Relaxed structures: Cd3HgTe4

Biaxial strain was applied to Cd3HgTe4 in the (0001) plane. Positive strain is tensile. The atoms and the rest of the lattice relaxed, so that the only stress is the imposed one.

Cd3HgTe4 (P3m1), -0.5% biaxial strain in the (0001) plane, relaxed in PBEsol (VASP):
{"group": "P3m1", "cell": {"a": 4.568, "c": 30.216}, "sites": [["Cd", "1b", "1/3", "2/3", 0.0003], ["Cd", "1b", "1/3", "2/3", 0.2501], ["Cd", "1b", "1/3", "2/3", 0.7505], ["Cd", "1c", "2/3", "1/3", 0.1252], ["Cd", "1c", "2/3", "1/3", 0.3749], ["Cd", "1c", "2/3", "1/3", 0.8754], ["Hg", "1b", "1/3", "2/3", 0.5002], ["Hg", "1c", "2/3", "1/3", 0.6256], ["Te", "1b", "1/3", "2/3", 0.0935], ["Te", "1b", "1/3", "2/3", 0.3432], ["Te", "1b", "1/3", "2/3", 0.5934], ["Te", "1b", "1/3", "2/3", 0.8437], ["Te", "1c", "2/3", "1/3", 0.2183], ["Te", "1c", "2/3", "1/3", 0.4681], ["Te", "1c", "2/3", "1/3", 0.7189], ["Te", "1c", "2/3", "1/3", 0.9686]]}

Cd3HgTe4 (P3m1), +0.5% biaxial strain in the (0001) plane, relaxed in PBEsol (VASP):
{"group": "P3m1", "cell": {"a": 4.614, "c": 29.984}, "sites": [["Cd", "1b", "1/3", "2/3", 0.2496], ["Cd", "1b", "1/3", "2/3", 0.7501], ["Cd", "1b", "1/3", "2/3", 0.9999], ["Cd", "1c", "2/3", "1/3", 0.1248], ["Cd", "1c", "2/3", "1/3", 0.3744], ["Cd", "1c", "2/3", "1/3", 0.8751], ["Hg", "1b", "1/3", "2/3", 0.4996], ["Hg", "1c", "2/3", "1/3", 0.625], ["Te", "1b", "1/3", "2/3", 0.094], ["Te", "1b", "1/3", "2/3", 0.3437], ["Te", "1b", "1/3", "2/3", 0.5938], ["Te", "1b", "1/3", "2/3", 0.8442], ["Te", "1c", "2/3", "1/3", 0.2188], ["Te", "1c", "2/3", "1/3", 0.4684], ["Te", "1c", "2/3", "1/3", 0.7194], ["Te", "1c", "2/3", "1/3", 0.9691]]}

Cd3HgTe4 (P3m1), +1% biaxial strain in the (0001) plane, relaxed in PBEsol (VASP):
{"group": "P3m1", "cell": {"a": 4.637, "c": 29.869}, "sites": [["Cd", "1b", "1/3", "2/3", 0.2494], ["Cd", "1b", "1/3", "2/3", 0.7499], ["Cd", "1b", "1/3", "2/3", 0.9997], ["Cd", "1c", "2/3", "1/3", 0.1246], ["Cd", "1c", "2/3", "1/3", 0.3741], ["Cd", "1c", "2/3", "1/3", 0.8749], ["Hg", "1b", "1/3", "2/3", 0.4993], ["Hg", "1c", "2/3", "1/3", 0.6248], ["Te", "1b", "1/3", "2/3", 0.0942], ["Te", "1b", "1/3", "2/3", 0.3439], ["Te", "1b", "1/3", "2/3", 0.594], ["Te", "1b", "1/3", "2/3", 0.8445], ["Te", "1c", "2/3", "1/3", 0.219], ["Te", "1c", "2/3", "1/3", 0.4686], ["Te", "1c", "2/3", "1/3", 0.7197], ["Te", "1c", "2/3", "1/3", 0.9694]]}

Cd3HgTe4 (P3m1), +1% biaxial strain in the (0001) plane, other dimensions held, relaxed in PBEsol (VASP):
{"group": "P3m1", "cell": {"a": 4.637, "c": 30.1}, "sites": [["Cd", "1b", "1/3", "2/3", 0.2496], ["Cd", "1b", "1/3", "2/3", 0.7501], ["Cd", "1b", "1/3", "2/3", 0.9999], ["Cd", "1c", "2/3", "1/3", 0.1248], ["Cd", "1c", "2/3", "1/3", 0.3743], ["Cd", "1c", "2/3", "1/3", 0.8751], ["Hg", "1b", "1/3", "2/3", 0.4996], ["Hg", "1c", "2/3", "1/3", 0.625], ["Te", "1b", "1/3", "2/3", 0.094], ["Te", "1b", "1/3", "2/3", 0.3437], ["Te", "1b", "1/3", "2/3", 0.5938], ["Te", "1b", "1/3", "2/3", 0.8443], ["Te", "1c", "2/3", "1/3", 0.2188], ["Te", "1c", "2/3", "1/3", 0.4685], ["Te", "1c", "2/3", "1/3", 0.7194], ["Te", "1c", "2/3", "1/3", 0.9691]]}
